Crystal record: FePt2Pd (Pmmm)

FePt2Pd was derived from FePt2Ni (Pmmm; itself made from NiPt by substitution) by replacing Ni by Pd.

Method
VASP relaxed the cell in PBEsol, with PBE PAW potentials (Fe, Pd, Pt), a 500 eV cutoff, Gaussian smearing of 0.1 eV. That geometry also served for r2SCAN (Quantum ESPRESSO). A copy was also relaxed with the machine-learned potential PET-OMat-S.

Computing times, on virtual CPUs of a shared server
Method | k-points | One run
PBEsol (VASP) | 13×10×7 | not given
r2SCAN (Quantum ESPRESSO) | 13×10×7 | 5.9 min on 16 CPUs
PET-OMat-S | n/a | under 1 s on 1 CPU
One run is the wall time to compute the 4-atom cell from scratch, at fixed geometry with those k-points, plus any analysis of its bands, orbitals and charges, which differs between methods.

A machine-learned potential finds that this structure, once disturbed, distorts and gains at least 6 meV per atom. The density of states is a broadened average over interpolated bands, and can be 20% or more from the value at the Fermi level itself. The Fermi velocity is from interpolated bands, which at times puts it 10 to 20% too low. Bulk FePt2Pd was computed with parallel spins. At its relaxed geometry under PBEsol, the lower of two antiparallel starts ends within 15 meV per magnetic atom, so the true order is left open.

Structure
The crystal is orthorhombic (Pmmm). Its primitive cell in POSCAR format:
FePt2Pd
1.0
2.711 0 0
0 3.8019 0
0 0 5.4879
Fe Pd Pt
1 1 2
Direct
0.5 0.5 0.5
0.5 0.5 0
0 0 0.7421
0 0 0.2579

Properties
Property | PBEsol | PET-OMat-S | r2SCAN
Formation energy (eV/atom) | −0.149 | −0.171 | n/a
Spin moment per atom (μB) | 0.93 | n/a | 1.08
Volume per atom (Å³) | 14.14 | 14.22 | n/a
Bulk modulus (GPa) | n/a | 74 | n/a
Density of states at E_F (states/eV per atom) | 0.95 | n/a | 0.63
Highest phonon at Γ (cm⁻¹) | 218 | 215 | n/a
Mean Fermi velocity (10⁵ m/s) | 3.6 | n/a | 4.9

It has no band gap in PBEsol, and the states at the Fermi level are mainly Pt d, Pd d and Fe d. The force field EAM disagrees on the bulk modulus, giving 255 GPa.

Stability
At 0 K, PBEsol finds no imaginary vibration at the zone centre.